Crystal record: KLiGe2 (Imm2)

This crystal was modelled from NaLiC2 (Imm2; itself made from LiC by substitution) by replacing C by Ge, then replacing Na by K.

We optimised the atoms and lattice with plane-wave PBEsol in GPAW, keeping the symmetry. For comparison we relaxed it with the machine-learned potential PET-MAD-S 1.6.

Computing times, on virtual CPUs of a shared server
Method | k-points | One run
PBEsol (GPAW) | 11×11×11 | 2.4 min on 2 CPUs
PET-MAD-S 1.6 | n/a | under 1 s on 1 CPU
One run is the wall time to compute the 4-atom cell from scratch, at fixed geometry with those k-points, plus any analysis of its bands, orbitals and charges, which differs between methods.

A machine-learned potential finds that this structure, once disturbed, distorts and gains at least 234 meV per atom. In PBEsol, the valence edge lies off the points of symmetry and was only roughly located, which at times puts the hole mass 10% or more off.

The crystal is orthorhombic (Imm2). Its primitive cell in extended XYZ format, in Å:
4
Lattice="-2.3479 4.0556 3.6909 2.3479 -4.0556 3.6909 2.3479 4.0556 -3.6909" pbc="T T T"
Li 2.348 0 1.532
Ge 0 6.988 0.258
Ge 0 1.123 0.258
K 0 4.056 1.643

Property | Method and value
Band gap (eV) | PBEsol gives 0.38
Formation energy (eV/atom) | PBEsol gives 0.160, PET-MAD-S 1.6 gives 0.078
Volume per atom (Å³) | PBEsol gives 35.15, PET-MAD-S 1.6 gives 38.81
Harmonic-mean electron mass (m_e) | PBEsol gives 0.569
Harmonic-mean hole mass (m_e) | PBEsol gives 0.90
Highest TO phonon at Γ (cm⁻¹) | PET-MAD-S 1.6 gives 348

In PBEsol the gap is indirect; the valence edge is mainly Ge p; the conduction edge is mainly Ge p.

At 0 K, local-orbital PBEsol in the program CP2K finds it unstable, with imaginary vibration at the zone centre (down to 27i cm⁻¹). In PBEsol it is unstable against its elements.